Ta3W2Ru3 (Imm2)

This crystal was derived from Ta3W2Mo3 (Cm; itself made from Ta by substitution) by replacing Mo by Ru.

How was it computed?
The geometry is from r2SCAN (VASP, 450 eV cutoff) under symmetry constraints. Single-point runs followed with N12 (VASP). Values from the machine-learned potential PET-OMat-S follow a separate relaxation.

Computing times, on virtual CPUs of a shared Intel Xeon server
Method | k-points | One run
r2SCAN (VASP) | 12×12×12 | 3.2 min on 12 CPUs
N12 (VASP) | 12×12×12 | 5.2 min on 4 CPUs
PET-OMat-S | n/a | under 1 s on 1 CPU
One run is the wall time to compute the 8-atom cell from scratch, at fixed geometry with those k-points, plus any analysis of its bands, orbitals and charges, which differs between methods.

A machine-learned potential finds that this structure, once disturbed, distorts and gains at least 17 meV per atom. N12 is a nonseparable gradient functional of the Minnesota family, fitted to molecules and solids. The density of states is a broadened average over interpolated bands, and can be 20% or more from the value at the Fermi level itself.

Where are the atoms?
The crystal is orthorhombic (Imm2). Its primitive cell in POSCAR format:
Ta3W2Ru3
1.0
-3.1543 0 0
0 0 -4.4206
1.5771 -9.0948 -2.2104
Ru Ta W
3 3 2
Direct
0.9978 0.0022 0.9957
0.253 0.747 0.5061
0.6253 0.8747 0.2506
0.3743 0.1257 0.7487
0.5057 0.4943 0.0115
0.8722 0.6278 0.7445
0.7429 0.2571 0.4858
0.1286 0.3714 0.2572

What does the calculation predict?
Property | Method and value
Formation energy (eV/atom) | r2SCAN gives −0.019, PET-OMat-S gives −0.015
Volume per atom (Å³) | r2SCAN gives 15.85, PET-OMat-S gives 16.08
Bulk modulus (GPa) | PET-OMat-S gives 246
Density of states at E_F (states/eV per atom) | r2SCAN gives 0.93, N12 gives 1.03

It has no band gap in r2SCAN.

What is known of its stability?
At 0 K, PET-OMat-S finds it unstable, with imaginary vibration in a supercell of 64 atoms (down to 105i cm⁻¹).